Relaxed structures: InTe

In InTe, one In atom in 18 (site 2 of 3) was replaced by Sn or Pb. All runs used one cell of 36 atoms, in which the atoms and the lattice relaxed.

InTe (C2/m), relaxed in r2SCAN+D3(BJ) (our DFT code):
{"group": "C2/m", "cell": {"a": 18.555, "b": 4.319, "c": 11.06, "beta": 102.66}, "sites": [["In", "4i", 0.0668, 0, 0.0873], ["In", "4i", 0.1365, 0.5, 0.4281], ["In", "4i", 0.2485, 0.5, 0.2987], ["Te", "4i", 0.0398, 0, 0.3339], ["Te", "4i", 0.1501, 0.5, 0.6878], ["Te", "4i", 0.1617, 0.5, 0.0522]]}

InTe (C2/m), relaxed in rVV10 (our DFT code):
{"group": "C2/m", "cell": {"a": 18.327, "b": 4.42, "c": 11.07, "beta": 100.31}, "sites": [["In", "4i", 0.0676, 0, 0.0863], ["In", "4i", 0.1341, 0.5, 0.4308], ["In", "4i", 0.2493, 0, 0.7054], ["Te", "4i", 0.0363, 0, 0.3379], ["Te", "4i", 0.1454, 0.5, 0.6942], ["Te", "4i", 0.1654, 0.5, 0.047]]}

InTe (C2/m), relaxed in HSE06+D3(BJ) (VASP):
{"group": "C2/m", "cell": {"a": 17.545, "b": 4.274, "c": 10.646, "beta": 99.11}, "sites": [["In", "4i", 0.0676, 0, 0.0871], ["In", "4i", 0.135, 0.5, 0.4346], ["In", "4i", 0.2465, 0, 0.7053], ["Te", "4i", 0.0361, 0, 0.3411], ["Te", "4i", 0.1413, 0.5, 0.6988], ["Te", "4i", 0.1674, 0.5, 0.0473]]}

Sn substituting for In (site 2 of 3) in InTe (C2/m), 1 in 18, relaxed in r2SCAN+D3(BJ) (our DFT code):
36
Lattice="-2.4229 0 10.7586 9.2127 -6.496 0.1207 9.2127 6.496 0.1207" pbc="T T T"
Te 12.066 -4.323 0.722
Te 12.066 -0.007 0.722
Te 12.095 4.331 0.728
In 1.033 -0.008 0.964
In 10.211 -2.165 1.084
In 10.246 2.173 1.085
In 3.873 -2.165 3.28
In 3.884 2.189 3.256
Te 5.752 4.331 3.302
Te 5.706 -4.338 3.44
Te 5.706 0.007 3.44
In 13.097 -0.024 3.377
Te -0.071 0 3.616
Te 9.124 -2.165 3.749
Te 9.141 2.165 3.737
In 10.692 -4.327 4.768
In 10.692 -0.004 4.768
In 10.687 4.331 4.778
In 5.324 -4.35 6.243
In 5.324 0.02 6.243
In 5.397 4.331 6.166
Te 6.85 -2.165 7.271
Te 6.918 2.143 7.289
Te 16.131 0.022 7.409
Te 10.184 -4.405 7.56
In 2.914 0.012 7.611
Te 10.184 0.074 7.56
Te 10.305 4.331 7.578
Sn 12.072 -2.165 7.743
In 12.127 2.153 7.732
In 5.749 -2.165 9.93
In 5.791 2.15 9.932
In 15.004 0.015 10.053
Te 3.915 -4.343 10.282
Te 3.915 0.012 10.282
Te 3.94 4.331 10.299

Sn substituting for In (site 2 of 3) in InTe (C2/m), 1 in 18, relaxed in rVV10 (our DFT code):
36
Lattice="-2.2214 0 10.8357 9.1156 -6.6556 0.2723 9.1156 6.6556 0.2723" pbc="T T T"
Te 12.007 -4.434 0.873
Te 12.007 -0.003 0.873
Te 12.042 4.437 0.884
In 1.045 -0.012 0.989
In 10.127 -2.219 1.252
In 10.161 2.23 1.261
In 3.932 -2.219 3.339
In 3.939 2.243 3.312
Te 5.84 4.437 3.341
Te 5.793 -4.446 3.511
Te 5.793 0.009 3.511
In 13.055 -0.025 3.585
Te -0.081 -0.001 3.697
Te 9.01 -2.219 3.973
Te 9.034 2.22 3.969
In 10.606 -4.429 5.016
In 10.606 -0.008 5.016
In 10.606 4.437 5.032
In 5.539 4.437 6.28
In 5.417 -4.453 6.374
In 5.417 0.016 6.374
Te 6.959 -2.219 7.431
Te 7.039 2.178 7.463
Te 16.154 0.041 7.736
In 2.963 0.012 7.781
Te 10.124 -4.489 7.875
Te 10.124 0.052 7.875
Te 10.225 4.437 7.892
Sn 12.056 -2.219 8.022
In 12.078 2.206 8.053
In 5.824 -2.219 10.144
In 5.864 2.203 10.154
In 14.98 0.016 10.427
Te 3.959 0.011 10.514
Te 3.973 4.437 10.498
Te 13.075 2.208 10.786

Sn substituting for In (site 2 of 3) in InTe (C2/m), 1 in 18, relaxed in HSE06+D3(BJ) (VASP):
36
Lattice="-2.0127 0 10.44 8.7205 -6.4258 0.3575 8.7205 6.4258 0.3575" pbc="T T T"
Te 2.855 -2.142 0.622
Te 11.537 -4.269 0.969
In 1.019 -0.01 0.967
Te 11.537 -0.015 0.969
In 9.69 -2.142 1.32
In 9.74 2.152 1.325
In 3.852 2.17 3.239
In 3.848 -2.142 3.267
Te 5.711 4.284 3.268
Te 5.658 -4.296 3.403
Te 5.658 0.012 3.403
Te -0.042 0 3.599
In 12.573 -0.028 3.596
Te 8.642 -2.142 3.965
Te 8.679 2.142 3.957
In 10.205 -4.27 4.995
In 10.205 -0.014 4.995
In 10.206 4.284 5.01
In 5.308 4.284 6.087
In 5.231 -4.315 6.168
In 5.231 0.031 6.168
Te 6.727 -2.142 7.206
Te 6.814 2.13 7.225
In 2.859 0.027 7.548
Te 15.535 0.012 7.583
Te 9.662 -4.331 7.751
Te 9.662 0.047 7.751
Te 9.788 4.284 7.775
Sn 11.549 -2.142 7.905
In 11.58 2.115 7.905
In 5.673 -2.142 9.846
In 5.729 2.132 9.852
Te 3.863 0.02 10.189
In 14.449 0.01 10.209
Te 3.892 4.284 10.206
Te 12.584 2.122 10.546

Pb substituting for In (site 2 of 3) in InTe (C2/m), 1 in 18, relaxed in r2SCAN+D3(BJ) (our DFT code):
36
Lattice="-2.4326 0 10.7699 9.2351 -6.5073 0.1169 9.2351 6.5073 0.1169" pbc="T T T"
Te 12.12 -4.314 0.729
Te 12.12 -0.024 0.729
Te 12.141 4.338 0.712
In 1.072 0.005 0.945
In 10.244 -2.169 1.078
In 10.307 2.164 1.062
In 3.883 -2.169 3.273
In 3.877 2.19 3.283
Te 5.751 4.338 3.329
Te 5.709 -4.349 3.446
Te 5.709 0.011 3.446
In 13.112 -0.021 3.399
Te -0.064 -0.008 3.585
Te 9.147 -2.169 3.742
Te 9.171 2.177 3.702
In 10.693 -4.346 4.773
In 10.693 0.007 4.773
In 10.714 4.338 4.761
In 5.317 -4.353 6.247
In 5.317 0.015 6.247
In 5.433 4.338 6.163
Te 6.852 -2.169 7.268
Te 6.913 2.151 7.282
Te 16.148 0.018 7.399
Te 10.15 -4.474 7.549
Te 10.15 0.135 7.549
In 2.907 0.017 7.618
Te 10.336 4.338 7.563
In 12.142 2.152 7.735
Pb 12.083 -2.169 7.771
In 5.765 -2.169 9.935
In 5.82 2.153 9.948
In 15.055 0.016 10.065
Te 3.935 -4.354 10.282
Te 3.935 0.015 10.282
Te 4.018 4.338 10.397

Pb substituting for In (site 2 of 3) in InTe (C2/m), 1 in 18, relaxed in rVV10 (our DFT code):
36
Lattice="-2.228 0 10.8445 9.1376 -6.6637 0.2712 9.1376 6.6637 0.2712" pbc="T T T"
Te 2.953 -2.221 0.601
Te 12.063 -4.423 0.879
Te 12.063 -0.019 0.879
In 1.084 0.001 0.968
In 10.222 2.22 1.239
In 10.162 -2.221 1.251
In 3.941 -2.221 3.337
In 3.939 2.241 3.331
Te 5.844 4.442 3.371
Te 5.802 -4.452 3.518
Te 5.802 0.009 3.518
In 13.077 -0.02 3.603
Te -0.074 -0.007 3.665
Te 9.063 2.228 3.936
Te 9.041 -2.221 3.973
In 10.617 -4.448 5.025
In 10.617 0.005 5.025
In 10.629 4.442 5.017
In 5.548 4.442 6.275
In 5.414 -4.456 6.38
In 5.414 0.013 6.38
Te 6.97 -2.221 7.431
Te 7.03 2.196 7.452
Te 16.167 0.025 7.723
In 2.961 0.015 7.79
Te 10.086 -4.565 7.868
Te 10.086 0.123 7.868
Te 10.26 4.442 7.881
Pb 12.05 -2.221 8.062
In 12.099 2.206 8.061
In 5.845 -2.221 10.151
In 5.895 2.206 10.167
In 15.033 0.015 10.438
Te 3.982 0.013 10.516
Te 4.048 4.442 10.597
Te 13.12 2.208 10.788

Pb substituting for In (site 2 of 3) in InTe (C2/m), 1 in 18, relaxed in HSE06+D3(BJ) (VASP):
36
Lattice="-2.0098 0 10.4409 8.7416 -6.4365 0.3645 8.7416 6.4365 0.3645" pbc="T T T"
Te 2.881 -2.146 0.61
Te 2.86 2.178 0.624
In 1.066 0.01 0.943
Te 11.602 -0.032 0.989
In 9.732 -2.146 1.328
In 9.808 2.136 1.307
In 3.857 -2.146 3.262
In 3.848 2.166 3.269
Te 5.705 4.291 3.308
Te 5.668 -4.302 3.407
Te 5.668 0.011 3.407
Te -0.04 -0.008 3.56
In 12.59 -0.02 3.634
Te 8.702 2.154 3.925
Te 8.675 -2.146 3.973
In 10.206 -4.298 5.014
In 10.206 0.007 5.014
In 10.225 4.291 5
In 5.305 4.291 6.093
In 5.237 -4.307 6.172
In 5.237 0.016 6.172
Te 6.756 -2.146 7.208
Te 6.801 2.147 7.207
In 2.866 0.019 7.554
Te 15.542 -0.001 7.571
Te 9.635 -4.416 7.756
Te 9.635 0.125 7.756
Te 9.817 4.291 7.769
In 11.607 2.126 7.918
Pb 11.541 -2.146 7.967
In 5.709 -2.146 9.854
In 5.778 2.125 9.86
Te 3.899 0.02 10.189
In 14.52 0.02 10.225
Te 3.995 4.291 10.298
Te 12.64 2.126 10.553
